Relaxed structures from a DFT study of Si on Mg's site in MgF2 (P42/mnm)

They can include metastable forms and reference structures, such as a clean host or a free molecule. Learned potentials proposed many of the starting structures, and made any amorphous part.

A periodic cell (F52Mg25Si, charge +1, net moment 1 μB), relaxed in HSE06:
78
Lattice="9.2388 0 -3.0447 0 4.6194 -9.1341 4.6194 9.2388 0" pbc="T T T"
F 8.434 5.434 -10.902
Mg 6.872 6.992 -10.668
F 10.167 8.328 -10.665
F 10.166 12.951 -10.661
F 8.35 10.136 -10.645
Mg 11.536 11.543 -10.613
F 6.073 5.987 -9.174
F 7.877 7.779 -9.172
Mg 4.632 4.605 -9.133
F 1.266 5.966 -9.132
F 10.605 6.044 -9.143
F 3.193 7.814 -9.139
Mg 9.254 9.223 -9.127
Mg 4.604 9.256 -9.145
F 10.651 10.635 -9.111
F 6.017 10.651 -9.139
F 7.837 12.46 -9.139
F 12.443 12.496 -9.125
Mg 9.283 4.583 -9.027
F 5.529 8.317 -7.658
F 5.536 3.705 -7.598
F 3.694 5.532 -7.635
F 8.334 5.503 -7.588
Mg 2.329 6.949 -7.585
Mg 6.941 6.919 -7.616
Mg 11.542 6.949 -7.614
F 10.154 8.332 -7.607
F 8.347 10.134 -7.613
F 3.718 10.18 -7.628
F 12.974 10.158 -7.633
Mg 6.957 11.531 -7.611
Mg 11.557 11.546 -7.589
F 0.937 3.683 -7.43
F 3.248 3.205 -6.084
Mg 4.607 4.635 -6.097
Mg 9.252 4.606 -6.052
F 6.025 6.012 -6.107
F 10.643 6.02 -6.095
F 7.857 7.825 -6.102
F 3.225 7.854 -6.09
Mg 4.642 9.242 -6.13
Mg 9.248 9.232 -6.081
F 6.054 10.612 -6.087
F 7.876 3.165 -6.037
F 10.698 10.609 -6.043
Mg 2.332 2.301 -4.573
F 5.508 3.739 -4.563
F 8.35 5.517 -4.554
F 3.696 5.557 -4.581
Mg 6.948 6.912 -4.581
Mg 11.531 6.936 -4.598
F 5.549 8.308 -4.636
F 10.171 8.34 -4.551
F 8.346 10.145 -4.557
Mg 6.871 2.372 -4.542
F 0.932 3.692 -4.504
F 10.17 3.704 -4.533
F 8.429 0.821 -4.318
Mg 4.668 9.205 -3.153
F 3.233 3.229 -3.051
Mg 4.597 4.664 -3.056
F 6.042 5.999 -3.061
F 7.871 7.81 -3.06
F 1.384 1.409 -3.038
F 6.031 1.404 -3.034
F 7.845 3.213 -3.036
Mg 9.263 4.638 -3.033
F 10.686 6.061 -3.038
F 3.205 7.887 -3.043
F 12.519 7.992 -3.038
Mg 9.231 9.23 -3.038
F 5.559 8.302 -1.707
Mg 2.334 2.325 -1.558
F 3.699 0.906 -1.51
F 5.495 3.734 -1.531
F 3.704 5.573 -1.517
Mg 6.951 6.911 -1.534
Si 0.003 0.01 -0.004

A periodic cell (F52Mg25Si), relaxed in HSE06:
78
Lattice="9.2388 0 -3.0447 0 4.6194 -9.1341 4.6194 9.2388 0" pbc="T T T"
F 8.328 5.55 -10.574
Mg 6.914 6.94 -10.646
F 10.163 8.329 -10.645
F 8.339 10.122 -10.643
Mg 11.515 11.522 -10.641
F 10.134 12.938 -10.638
Mg 4.615 4.627 -9.131
Mg 9.244 4.622 -9.07
F 6.007 6.031 -9.129
F 10.648 6.043 -9.126
F 1.442 6.104 -9.134
F 7.834 7.842 -9.128
F 3.254 7.864 -9.136
Mg 9.249 9.216 -9.124
Mg 4.632 9.267 -9.143
F 10.634 10.627 -9.121
F 6.02 10.673 -9.136
F 7.826 12.472 -9.134
F 12.439 12.462 -9.13
Si 4.656 13.842 -9.133
F 5.527 3.713 -7.618
F 3.711 5.533 -7.604
F 8.329 5.53 -7.584
Mg 6.929 6.931 -7.609
Mg 2.349 6.964 -7.595
F 5.54 8.342 -7.629
F 10.155 8.323 -7.603
F 8.342 10.134 -7.617
F 3.717 10.16 -7.614
F 12.961 10.161 -7.644
Mg 6.969 11.531 -7.594
Mg 11.547 11.552 -7.61
F 0.986 3.662 -7.389
F 3.281 3.188 -6.07
F 7.827 3.228 -6.091
Mg 4.632 4.62 -6.089
Mg 9.237 4.611 -6.071
F 6.025 6.02 -6.093
F 10.64 6.008 -6.098
F 7.846 7.836 -6.093
F 3.236 7.854 -6.08
Mg 4.64 9.248 -6.111
Mg 9.242 9.237 -6.085
F 6.069 10.599 -6.077
F 10.632 10.646 -6.095
F 12.949 10.171 -4.656
Mg 2.328 2.31 -4.571
Mg 6.915 2.317 -4.574
F 5.54 3.715 -4.564
F 10.162 3.71 -4.566
F 3.721 5.536 -4.572
F 8.333 5.51 -4.562
Mg 2.32 6.933 -4.565
Mg 6.944 6.925 -4.571
Mg 11.52 6.904 -4.578
F 5.539 8.32 -4.608
F 10.153 8.324 -4.581
F 8.347 10.143 -4.552
F 0.918 3.706 -4.527
F 1.418 1.419 -3.051
F 3.246 3.231 -3.056
Mg 4.633 4.635 -3.052
F 6.065 5.978 -3.063
F 7.902 7.796 -3.066
Mg 4.632 9.242 -3.11
F 6.044 1.385 -3.041
F 7.852 3.19 -3.041
Mg 9.239 4.596 -3.04
F 10.62 5.986 -3.043
F 3.211 7.84 -3.048
F 12.359 7.806 -3.041
Mg 9.257 9.223 -3.045
F 5.611 8.279 -1.747
F 3.72 0.914 -1.531
Mg 2.351 2.343 -1.542
F 5.538 3.725 -1.526
F 3.717 5.541 -1.535
Mg 6.971 6.907 -1.544

A periodic cell (F52Mg25Si, charge +2), relaxed in DD-RSH-CAM:
78
Lattice="9.2388 0 -3.0447 0 4.6194 -9.1341 4.6194 9.2388 0" pbc="T T T"
F 8.432 5.427 -10.949
Mg 6.829 7.029 -10.67
F 10.177 8.291 -10.676
F 10.171 12.957 -10.67
F 8.407 10.097 -10.644
Mg 11.505 11.513 -10.578
F 6.063 6.013 -9.175
F 10.62 5.993 -9.177
F 7.862 7.775 -9.174
F 12.476 12.481 -9.159
Si 0.004 4.618 -9.131
Mg 4.644 4.614 -9.14
F 1.192 5.81 -9.136
F 3.149 7.776 -9.146
Mg 9.288 9.171 -9.123
Mg 4.587 9.25 -9.136
F 6.055 10.63 -9.143
F 10.661 10.625 -9.086
F 7.864 12.417 -9.145
Mg 9.239 4.616 -9.042
F 5.433 13.046 -7.906
F 5.533 3.72 -7.603
F 3.696 5.525 -7.648
F 8.327 5.505 -7.596
Mg 6.927 6.931 -7.609
Mg 2.365 6.953 -7.56
F 5.503 8.333 -7.644
F 10.17 8.301 -7.593
F 8.388 10.083 -7.614
F 3.705 10.169 -7.629
F 12.969 10.165 -7.621
Mg 7.041 11.447 -7.645
Mg 11.547 11.553 -7.575
F 3.172 3.235 -6.148
Mg 4.599 4.649 -6.108
Mg 9.23 4.607 -6.06
F 6.018 6.036 -6.092
F 10.644 6.012 -6.11
F 3.218 7.846 -6.068
F 7.845 7.821 -6.086
Mg 9.263 9.209 -6.07
Mg 4.633 9.251 -6.118
F 6.016 10.683 -6.148
F 7.847 3.174 -6.03
F 10.692 10.622 -6.03
Mg 2.316 2.304 -4.603
F 0.893 3.693 -4.557
F 5.476 3.775 -4.565
F 3.694 5.557 -4.585
Mg 2.312 6.929 -4.567
Mg 6.936 6.927 -4.57
Mg 11.498 6.903 -4.619
F 5.536 8.352 -4.583
F 8.33 10.138 -4.575
Mg 6.823 2.41 -4.533
F 10.158 3.688 -4.549
F 8.359 5.524 -4.534
F 10.168 8.332 -4.53
F 8.431 0.809 -4.267
F 3.203 3.233 -3.092
Mg 4.575 4.686 -3.056
Mg 4.625 9.241 -3.137
F 1.387 1.377 -3.018
F 5.999 1.44 -3.033
F 7.808 3.227 -3.036
Mg 9.276 4.607 -3.042
F 6.002 6.082 -3.004
F 10.713 6.083 -3.032
F 7.8 7.844 -3.003
F 3.242 7.866 -3.001
F 12.668 8.051 -3.043
Mg 9.218 9.244 -3.038
Mg 2.359 2.346 -1.6
F 3.692 0.901 -1.508
F 5.456 3.761 -1.535
F 3.686 5.566 -1.502
Mg 7.034 6.829 -1.508
F 5.428 8.432 -1.231

A periodic cell (F52Mg25Si, charge +1, net moment 1 μB), relaxed in DD-RSH-CAM:
78
Lattice="9.2388 0 -3.0447 0 4.6194 -9.1341 4.6194 9.2388 0" pbc="T T T"
F 8.465 5.406 -10.921
Mg 6.825 7.037 -10.666
F 10.156 8.331 -10.661
F 8.361 10.133 -10.651
F 10.173 12.966 -10.659
Mg 11.538 11.549 -10.592
F 6.063 6.01 -9.179
F 7.851 7.787 -9.178
Mg 4.625 4.602 -9.134
F 1.228 5.939 -9.13
F 10.611 6.046 -9.129
F 3.162 7.792 -9.138
Mg 9.245 9.234 -9.126
Mg 4.596 9.267 -9.142
F 6.029 10.649 -9.143
F 10.657 10.643 -9.105
F 7.842 12.443 -9.143
F 12.448 12.48 -9.103
Mg 9.316 4.549 -8.985
F 5.513 8.322 -7.666
F 5.531 3.719 -7.6
F 3.691 5.526 -7.636
F 8.351 5.492 -7.585
Mg 2.323 6.948 -7.572
Mg 6.941 6.916 -7.619
Mg 11.537 6.956 -7.617
F 10.146 8.343 -7.61
F 8.353 10.129 -7.609
F 12.982 10.142 -7.633
F 3.718 10.177 -7.628
Mg 6.954 11.533 -7.607
Mg 11.554 11.543 -7.581
F 0.961 3.66 -7.333
F 3.258 3.193 -6.075
Mg 4.6 4.643 -6.104
F 6.039 6.01 -6.114
F 10.649 6.033 -6.093
F 7.861 7.808 -6.108
F 3.213 7.851 -6.093
Mg 4.643 9.241 -6.142
Mg 9.243 9.233 -6.083
F 6.066 10.603 -6.079
F 7.853 3.171 -6.026
Mg 9.255 4.607 -6.038
F 10.69 10.633 -6.035
F 5.555 8.298 -4.675
Mg 2.345 2.291 -4.579
F 5.482 3.764 -4.562
F 3.691 5.561 -4.587
Mg 6.958 6.902 -4.587
Mg 11.533 6.945 -4.61
F 10.18 8.351 -4.558
F 8.357 10.13 -4.553
Mg 6.828 2.413 -4.538
F 0.937 3.684 -4.463
F 10.162 3.703 -4.525
F 8.368 5.508 -4.549
F 8.463 0.788 -4.29
Mg 4.704 9.17 -3.199
F 1.4 1.405 -3.05
F 3.224 3.223 -3.053
Mg 4.578 4.684 -3.06
F 6.051 5.992 -3.077
F 7.886 7.794 -3.075
F 3.204 7.879 -3.057
Si 9.222 0.028 -3.041
F 6.024 1.433 -3.033
F 7.815 3.22 -3.034
Mg 9.268 4.642 -3.025
F 10.711 6.091 -3.034
F 12.553 8.027 -3.035
Mg 9.236 9.223 -3.04
F 5.582 8.278 -1.805
Mg 2.334 2.32 -1.571
F 3.702 0.895 -1.516
F 5.459 3.759 -1.534
F 3.699 5.577 -1.516
Mg 6.948 6.913 -1.545

A periodic cell (F52Mg25Si), relaxed in DD-RSH-CAM:
78
Lattice="9.2388 0 -3.0447 0 4.6194 -9.1341 4.6194 9.2388 0" pbc="T T T"
F 8.332 5.546 -10.557
Mg 6.913 6.941 -10.641
F 10.155 8.335 -10.642
F 8.342 10.117 -10.645
Mg 11.509 11.517 -10.642
F 10.126 12.943 -10.638
Si 0.029 4.617 -9.132
Mg 4.616 4.627 -9.131
Mg 9.246 4.619 -9.059
F 6.013 6.037 -9.126
F 1.46 6.125 -9.134
F 10.657 6.051 -9.124
F 7.828 7.838 -9.126
F 3.253 7.865 -9.136
Mg 9.246 9.219 -9.123
Mg 4.635 9.269 -9.143
F 10.638 10.633 -9.121
F 6.029 10.68 -9.136
F 7.818 12.464 -9.134
F 12.432 12.451 -9.128
F 5.52 3.718 -7.617
F 3.719 5.53 -7.604
F 8.336 5.524 -7.58
Mg 6.93 6.931 -7.608
Mg 2.353 6.97 -7.595
F 5.536 8.35 -7.629
F 10.148 8.329 -7.606
F 8.346 10.13 -7.614
F 3.722 10.152 -7.614
F 12.966 10.153 -7.646
Mg 6.97 11.531 -7.586
Mg 11.545 11.55 -7.611
F 0.987 3.662 -7.364
F 3.276 3.185 -6.066
F 7.821 3.222 -6.094
Mg 4.633 4.62 -6.088
Mg 9.237 4.611 -6.069
F 6.032 6.025 -6.094
F 10.645 6.014 -6.098
F 3.231 7.849 -6.081
F 7.84 7.829 -6.094
Mg 4.641 9.248 -6.112
Mg 9.242 9.236 -6.086
F 6.074 10.605 -6.073
F 10.636 10.651 -6.097
F 12.952 10.168 -4.672
Mg 2.331 2.31 -4.569
Mg 6.914 2.318 -4.579
F 5.535 3.72 -4.565
F 10.155 3.716 -4.566
F 3.728 5.53 -4.571
F 8.338 5.501 -4.562
Mg 2.319 6.933 -4.565
Mg 6.945 6.924 -4.573
Mg 11.514 6.899 -4.578
F 5.535 8.326 -4.614
F 10.145 8.328 -4.582
F 8.355 10.137 -4.554
F 0.913 3.712 -4.52
F 1.428 1.427 -3.052
F 3.242 3.226 -3.054
Mg 4.636 4.634 -3.053
F 6.069 5.983 -3.068
F 7.896 7.793 -3.071
Mg 4.635 9.239 -3.121
F 6.052 1.392 -3.041
F 7.844 3.182 -3.041
Mg 9.237 4.594 -3.039
F 10.618 5.984 -3.042
F 3.203 7.83 -3.05
F 12.336 7.784 -3.041
Mg 9.257 9.223 -3.046
F 5.612 8.279 -1.773
Mg 6.97 6.908 -1.552
F 3.729 0.911 -1.531
Mg 2.356 2.349 -1.541
F 5.535 3.732 -1.526
F 3.722 5.533 -1.536

A periodic cell (F52Mg25Si, charge +1, atomic moments summing to 0.7 μB), relaxed in r2SCAN:
78
Lattice="9.2388 0 -3.0447 0 4.6194 -9.1341 4.6194 9.2388 0" pbc="T T T"
Si 13.849 13.855 -12.174
F 10.155 8.285 -10.661
F 10.158 12.95 -10.669
Mg 6.905 6.949 -10.643
F 8.361 10.127 -10.648
Mg 11.524 11.531 -10.621
F 8.294 5.562 -10.454
Mg 4.626 4.627 -9.141
F 1.353 5.871 -9.141
F 5.985 6.047 -9.118
F 10.652 5.972 -9.135
F 3.175 7.8 -9.139
F 7.815 7.862 -9.116
Mg 4.596 9.221 -9.146
Mg 9.259 9.196 -9.124
F 6.009 10.647 -9.143
F 10.623 10.628 -9.127
F 12.474 12.45 -9.141
F 7.825 12.458 -9.144
Mg 9.194 4.649 -9.021
F 5.431 13.034 -7.852
F 12.926 10.168 -7.676
F 5.512 3.712 -7.622
F 3.688 5.519 -7.627
Mg 2.328 6.923 -7.58
Mg 6.911 6.945 -7.597
F 5.51 8.339 -7.625
F 10.162 8.301 -7.599
F 8.347 10.121 -7.616
F 3.688 10.154 -7.644
Mg 6.984 11.49 -7.635
Mg 11.527 11.557 -7.607
F 8.309 5.551 -7.542
F 3.164 3.249 -6.134
F 7.804 3.248 -6.093
Mg 4.61 4.626 -6.097
F 6.001 6.031 -6.078
F 10.631 6.003 -6.091
F 3.217 7.839 -6.082
F 7.835 7.847 -6.072
Mg 9.25 9.225 -6.084
Mg 4.606 9.252 -6.127
F 5.983 10.689 -6.14
F 10.61 10.652 -6.096
Mg 9.217 4.616 -6.048
F 12.918 10.18 -4.767
Mg 2.303 2.31 -4.589
Mg 6.9 2.329 -4.568
F 5.512 3.724 -4.566
F 10.142 3.678 -4.551
F 3.704 5.527 -4.573
Mg 2.316 6.91 -4.565
Mg 6.919 6.938 -4.564
Mg 11.528 6.908 -4.595
F 5.528 8.351 -4.595
F 8.323 10.154 -4.581
F 0.887 3.697 -4.541
F 8.329 5.541 -4.521
F 10.163 8.326 -4.546
Mg 4.58 9.27 -3.157
F 1.416 1.361 -3.053
F 3.209 3.225 -3.068
Mg 4.603 4.636 -3.052
F 6.021 1.399 -3.04
F 7.841 3.208 -3.039
Mg 9.254 4.602 -3.033
F 10.663 6.041 -3.041
F 5.981 6.077 -3.01
F 3.253 7.816 -3.037
F 7.79 7.871 -3.008
F 12.588 7.878 -3.047
Mg 9.228 9.254 -3.046
Mg 2.324 2.317 -1.566
F 3.693 0.908 -1.518
F 5.508 3.723 -1.534
F 3.69 5.531 -1.514
Mg 6.982 6.87 -1.512
F 5.426 8.42 -1.285
